Trigonal EuMn2Bi2 from first principles

This crystal was derived from EuMn2As2 (P-3m1) by replacing As by Bi.

PBEsol: plane-wave DFT (our DFT code), gave the structure
HSE06: hybrid DFT (our DFT code), relaxed for itself

Computing times, on virtual CPUs of a shared AMD EPYC server
Method | k-points | One run
PBEsol (our DFT code) | 11×11×6 | 70 s on 1 CPU
r2SCAN (our DFT code) | 11×11×6 | 78 s on 1 CPU
r2SCAN+SOC (VASP) | 11×11×6 | not given
HSE06 (our DFT code) | 9×9×5 | 38 s on 16 CPUs
HSE12s (our DFT code) | 9×9×5 | 39 s on 16 CPUs
One run is the wall time to compute the 5-atom cell from scratch, at fixed geometry with those k-points, plus any analysis of its bands, orbitals and charges, which differs between methods.

The formation energy's elemental references include antiferromagnetic fcc Mn. PBEsol: Without U the 4f levels lie too near the Fermi level. HSE06: An open 4f shell can settle in one of several states, which need not be the lowest. HSE06 tends to make a metal's bands too wide and its moments too large, so a GGA is often nearer to measurement. Bulk EuMn2Bi2 was computed with parallel spins. At its relaxed geometry under PBEsol, the lower of two antiparallel starts ends about 170 meV per magnetic atom lower, so the moment, gap and stability given are not the ground state's.

data_EuMn2Bi2
_symmetry_space_group_name_H-M 'P-3m1'
_symmetry_Int_Tables_number 164
_cell_length_a 4.516
_cell_length_b 4.516
_cell_length_c 7.667
_cell_angle_alpha 90
_cell_angle_beta 90
_cell_angle_gamma 120
loop_
_atom_site_label
_atom_site_fract_x
_atom_site_fract_y
_atom_site_fract_z
Mn1 0.3333 0.6667 0.3827
Bi1 0.6667 0.3333 0.2536
Eu1 0 0 0

At 0 K, PBEsol finds no imaginary vibration at the zone centre, though the machine-learned potential PET-OMat-S finds a vibration that is very soft or unstable. In PBEsol it is unstable against its elements.

Property | Method and value
Formation energy (eV/atom) | PBEsol gives 0.087, HSE06 gives −0.498
Spin moment per atom (μB) | PBEsol gives 3.10, HSE06 gives 3.40
Volume per atom (Å³) | PBEsol gives 27.09, HSE06 gives 30.97
Bulk modulus (GPa) | PBEsol gives 37, HSE06 gives 38

It has no band gap in PBEsol, and the states at the Fermi level are mainly Mn d and Eu f. It has none in HSE06 or HSE12s either.